Tetragonal Sn3SSeTe from first principles

Sn3SSeTe was derived from Ge3SSeTe (I4mm; itself made from GeSe by substitution) by replacing Ge by Sn.

How was it computed?
We optimised the atoms and lattice with plane-wave PBEsol in Quantum ESPRESSO, keeping the symmetry. For comparison we relaxed it with the machine-learned potential PET-OMat-S and PBE (VASP).

Computing times, on virtual CPUs of a shared server
Method | k-points | One run
PBEsol (Quantum ESPRESSO) | 7×7×7 | 2.2 min on 4 CPUs
PBE (VASP) | 7×7×7 | not given
PET-OMat-S | n/a | under 1 s on 1 CPU
One run is the wall time to compute the 6-atom cell from scratch, at fixed geometry with those k-points, plus any analysis of its bands, orbitals and charges, which differs between methods.

A machine-learned potential finds that this structure, once disturbed, distorts and gains at least 19 meV per atom. Spin-orbit coupling is left out of the properties listed below, though the crystal holds Te. The formation energy's elemental references include the S8 molecule.

Where are the atoms?
data_Sn3SSeTe
_symmetry_space_group_name_H-M 'I4mm'
_symmetry_Int_Tables_number 107
_cell_length_a 4.252
_cell_length_b 4.252
_cell_length_c 18.099
_cell_angle_alpha 90
_cell_angle_beta 90
_cell_angle_gamma 90
loop_
_atom_site_label
_atom_site_fract_x
_atom_site_fract_y
_atom_site_fract_z
S1 0 0 0.8363
Sn1 0 0 0.986
Sn2 0 0 0.6735
Sn3 0 0 0.3267
Se1 0 0 0.1713
Te1 0 0 0.5061

What does the calculation predict?
Property | PBEsol | PET-OMat-S | PBE
Band gap (eV) | 0.00 | n/a | 0.32
Formation energy (eV/atom) | −0.359 | −0.354 | −0.346
Volume per atom (Å³) | 27.27 | 29.13 | 29.24
Harmonic-mean electron mass (m_e) | n/a | n/a | 0.213
Harmonic-mean hole mass (m_e) | n/a | n/a | 0.41

It has no band gap in PBEsol.

What is known of its stability?
At 0 K, PET-OMat-S finds it unstable, with imaginary vibration at the zone centre (down to 73i cm⁻¹).